Relaxed structures: MgPb

Films of MgPb with (001) faces were cut to different thicknesses. Each has the bulk's composition, and bare surfaces. Indices refer to the conventional cell of the ordered crystal (C2/m). The in-plane lattice was held at the bulk's, and all atoms relaxed.

MgPb (C2/m), relaxed in PBE (Quantum ESPRESSO):
{"group": "C2/m", "cell": {"a": 11.457, "b": 3.477, "c": 5.518, "beta": 103.7}, "sites": [["Mg", "4i", 0.1322, 0, 0.3377], ["Pb", "4i", 0.1177, 0.5, 0.822]]}

The (001) surface of MgPb (C2/m), 5.4 Å film, relaxed in PBE (Quantum ESPRESSO):
4
Lattice="3.4768 0 0 -1.7384 5.7275 0 0 0 16.4338" pbc="T T F"
Pb 0 4.351 6.605
Mg 0 1.195 7.313
Mg 1.738 3.223 9.12
Pb 1.738 0.067 9.829

The (001) surface of MgPb (C2/m), 10.7 Å film, relaxed in PBE (Quantum ESPRESSO):
8
Lattice="3.4768 0 0 -1.7384 5.7275 0 0 0 21.7876" pbc="T T F"
Pb 0 4.389 6.74
Mg 0 1.314 7.307
Mg 1.738 3.373 9.254
Pb 1.738 0.27 9.808
Pb 0 2.839 11.979
Mg 1.738 5.464 12.533
Mg 1.738 1.795 14.48
Pb 0 4.447 15.048

The (001) surface of MgPb (C2/m), 16.1 Å film, relaxed in PBE (Quantum ESPRESSO):
12
Lattice="3.4768 0 0 -1.7384 5.7275 0 0 0 27.1414" pbc="T T F"
Pb 0 3.973 6.521
Mg 0 0.867 7.307
Mg 1.738 3.167 9.05
Pb 1.738 0.094 9.951
Pb 0 2.767 11.812
Mg 1.738 5.419 12.726
Mg 1.738 2.108 14.415
Pb 0 4.761 15.329
Pb 0 1.706 17.191
Mg 1.738 4.361 18.092
Mg 1.738 0.933 19.834
Pb 0 3.554 20.62

The (001) surface of MgPb (C2/m), 21.4 Å film, relaxed in PBE (Quantum ESPRESSO):
16
Lattice="3.4768 0 0 -1.7384 5.7275 0 0 0 32.4951" pbc="T T F"
Pb 0 4.16 6.658
Mg 0 1.072 7.327
Mg 1.738 3.267 9.161
Pb 1.738 0.189 9.921
Pb 0 2.786 11.903
Mg 1.738 5.425 12.682
Mg 1.738 2.002 14.45
Pb 0 4.669 15.306
Pb 0 1.549 17.189
Mg 1.738 4.216 18.045
Mg 1.738 0.793 19.813
Pb 0 3.433 20.592
Pb 0 0.301 22.574
Mg 1.738 2.951 23.334
Mg 0 5.147 25.168
Pb 0 2.058 25.837
